Relaxed structures: V2Ir3Pt3

One point defect at a time was put into V2Ir3Pt3: Ir-on-V antisite (site 2 of 2); Pt-on-V antisite (site 2 of 2); Ir-on-Pt antisite. The perfect cell has 24 atoms. Its lattice was held, and the atoms relaxed.

V2Ir3Pt3 (P-6m2), relaxed in PBEsol (VASP):
{"group": "P-6m2", "cell": {"a": 5.454, "c": 4.342}, "sites": [["Ir", "3j", 0.0035, 0.5018, 0], ["Pt", "3k", 0.3317, 0.1659, 0.5], ["V", "1a", 0, 0, 0], ["V", "1d", "1/3", "2/3", 0.5]]}

A neutral Ir-on-V antisite (site 2 of 2) in V2Ir3Pt3 (P-6m2), 24-atom cell, relaxed in r2SCAN (VASP):
{"group": "R32", "cell": {"a": 9.503, "c": 13.097}, "sites": [["Ir", "3b", 0, 0, 0.5], ["Ir", "9d", 0, 0.1651, 0], ["Ir", "18f", 0.0036, 0.1655, 0.6681], ["Pt", "9e", 0, 0.5001, 0.5], ["Pt", "18f", 0.0043, 0.5032, 0.8347], ["V", "6c", 0, 0, 0.1666], ["V", "9d", 0, 0.6695, 0]]}

A neutral Ir-on-V antisite (site 2 of 2) in V2Ir3Pt3 (P-6m2), 24-atom cell, relaxed in PBEsol (VASP):
{"group": "R32", "cell": {"a": 9.446, "c": 13.027}, "sites": [["Ir", "3b", 0, 0, 0.5], ["Ir", "9d", 0, 0.1651, 0], ["Ir", "18f", 0.0028, 0.1654, 0.6681], ["Pt", "9e", 0, 0.5001, 0.5], ["Pt", "18f", 0.004, 0.503, 0.8343], ["V", "6c", 0, 0, 0.1665], ["V", "9d", 0, 0.669, 0]]}

A neutral Pt-on-V antisite (site 2 of 2) in V2Ir3Pt3 (P-6m2), 24-atom cell, relaxed in r2SCAN (VASP):
{"group": "R32", "cell": {"a": 9.503, "c": 13.097}, "sites": [["Ir", "9d", 0, 0.1651, 0], ["Ir", "18f", 0.0034, 0.1663, 0.6694], ["Pt", "3b", 0, 0, 0.5], ["Pt", "9e", 0, 0.4991, 0.5], ["Pt", "18f", 0.0055, 0.5046, 0.8343], ["V", "6c", 0, 0, 0.1676], ["V", "9d", 0, 0.669, 0]]}

A neutral Pt-on-V antisite (site 2 of 2) in V2Ir3Pt3 (P-6m2), 24-atom cell, relaxed in PBEsol (VASP):
{"group": "R32", "cell": {"a": 9.446, "c": 13.027}, "sites": [["Ir", "9d", 0, 0.1651, 0], ["Ir", "18f", 0.0025, 0.1661, 0.6694], ["Pt", "3b", 0, 0, 0.5], ["Pt", "9e", 0, 0.4994, 0.5], ["Pt", "18f", 0.0052, 0.5043, 0.8339], ["V", "6c", 0, 0, 0.1673], ["V", "9d", 0, 0.6685, 0]]}

A neutral Ir-on-Pt antisite in V2Ir3Pt3 (P-6m2), 24-atom cell, relaxed in r2SCAN (VASP):
24
Lattice="5.4863 0 4.3658 -2.7432 4.7513 4.3658 -2.7432 -4.7513 4.3658" pbc="T T T"
Pt 0.007 -1.571 2.187
Pt -1.368 0.794 2.184
Ir 2.749 -0.014 4.346
Ir -1.384 -2.359 4.363
Ir 1.386 -2.374 4.386
V -0.009 0.005 4.366
Ir -1.361 2.387 4.365
Ir 1.351 2.378 4.368
Pt -1.367 -3.965 6.543
V -2.734 -1.589 6.549
V 2.745 -1.602 6.55
Pt -1.372 0.788 6.548
Pt 1.364 0.779 6.544
V 0.017 3.175 6.548
Pt 0.007 -1.585 6.554
V 2.72 -4.745 8.711
Ir 1.391 -2.383 8.713
Ir -2.727 -0.013 8.75
Ir 2.738 -0.015 8.732
Ir 1.357 2.384 8.732
V -0.017 0.017 8.752
Pt 0.001 -1.564 10.905
Ir -1.365 0.788 10.914
Pt 1.355 0.781 10.923

A neutral Ir-on-Pt antisite in V2Ir3Pt3 (P-6m2), 24-atom cell, relaxed in PBEsol (VASP):
24
Lattice="5.4538 0 4.3422 -2.7269 4.7231 4.3422 -2.7269 -4.7231 4.3422" pbc="T T T"
Pt 0.006 -1.562 2.175
Pt -1.36 0.789 2.172
Pt 1.368 0.782 2.167
Ir -1.376 -2.347 4.34
V -0.008 0.004 4.342
Ir 2.732 -0.014 4.325
Ir -1.352 2.372 4.342
Ir 1.345 2.365 4.344
Ir 1.378 -2.359 4.36
V -2.719 -1.579 6.513
Pt 0.007 -1.575 6.517
V 2.728 -1.59 6.514
Pt -1.363 0.784 6.513
Pt 1.356 0.776 6.51
V 0.014 3.156 6.513
V 2.708 -4.718 8.665
Ir 1.382 -2.367 8.668
Ir -2.713 -0.013 8.7
V -0.014 0.013 8.703
Ir 2.723 -0.015 8.685
Ir 1.349 2.37 8.684
Pt 0.001 -1.555 10.848
Ir -1.357 0.784 10.855
Pt 1.347 0.777 10.862
